Crystal record: TiAlS3 (Pnma)

This crystal was derived from Al2O3 (Pbcn) by replacing 50% of the Al by Ti in an ordered pattern, then replacing O by S.

We optimised the atoms and lattice with plane-wave r2SCAN in VASP, keeping the symmetry. We then ran SOGGA (VASP) on the result. For comparison we relaxed it with PBEsol (VASP) and the machine-learned potential SevenNet-0.

Computing times, on virtual CPUs of a shared Intel Xeon server
Method | k-points | One run
r2SCAN (VASP) | 4×6×6 | not given
PBEsol (VASP) | 4×6×6 | not given
SOGGA (VASP) | 4×6×6 | not given
HSE06 (VASP) | 2×3×3 | not given
SevenNet-0 | n/a | under 1 s on 1 CPU
PBEsol+DMFT (w2dynamics) | 6×6×4 | 13 min on 8 CPUs
One run is the wall time to compute the 20-atom cell from scratch, at fixed geometry with those k-points, plus any analysis of its bands, orbitals and charges, which differs between methods. DMFT's k-points and times are for primitive cells, which can have fewer atoms, and one run covers its bands and all the iterations of its loop.

The formation energy's elemental references include the S8 molecule. SOGGA is a GGA for solids, which keeps the gradient expansion to second order. The density of states is a broadened average over interpolated bands, and can be 20% or more from the value at the Fermi level itself. Bulk TiAlS3 was computed with parallel spins. At its relaxed geometry under PBEsol, the lower of two antiparallel starts ends within 15 meV per magnetic atom, so the true order is left open.

Orthorhombic, Pnma (No. 62), with a = 6.318 Å, b = 9.093 Å, c = 5.955 Å
S 8d (0.184, 0.079, 0.185), 4c (0.055, 1/4, 0.654)
Ti 4c (0.401, 1/4, 0.456)
Al 4b (0, 0, 1/2)

Method | Formation energy (eV/atom) | Spin moment per atom (μB) | Volume per atom (Å³) | Density of states within 0.4 eV of E_F (states/eV per atom)
r2SCAN | −1.268 | 0.20 | 17.11 | 0.32
PBEsol | −1.124 | 0.20 | 16.64 | 0.52
SevenNet-0 | −1.058 | n/a | 17.34 | n/a
SOGGA | n/a | 0.20 | n/a | 0.52

It has no band gap in r2SCAN, and the states at the Fermi level are mainly Ti d. Dynamical mean-field theory (PBEsol+DMFT in w2dynamics; U = 4.6 eV and J = 0.57 eV on Ti d; a static U of 3 eV on S p) describes the paramagnet at 600 K. Such results depend on U and J, and some true Mott insulators stay metals. The paramagnet is a metal whose quasiparticles are damped, so its mass enhancement is rough. It has a mass enhancement of 2.5 and unscreened d moments of up to 0.9 μB.

At 0 K, SevenNet-0 finds it unstable, with imaginary vibration at the zone centre (down to 63i cm⁻¹).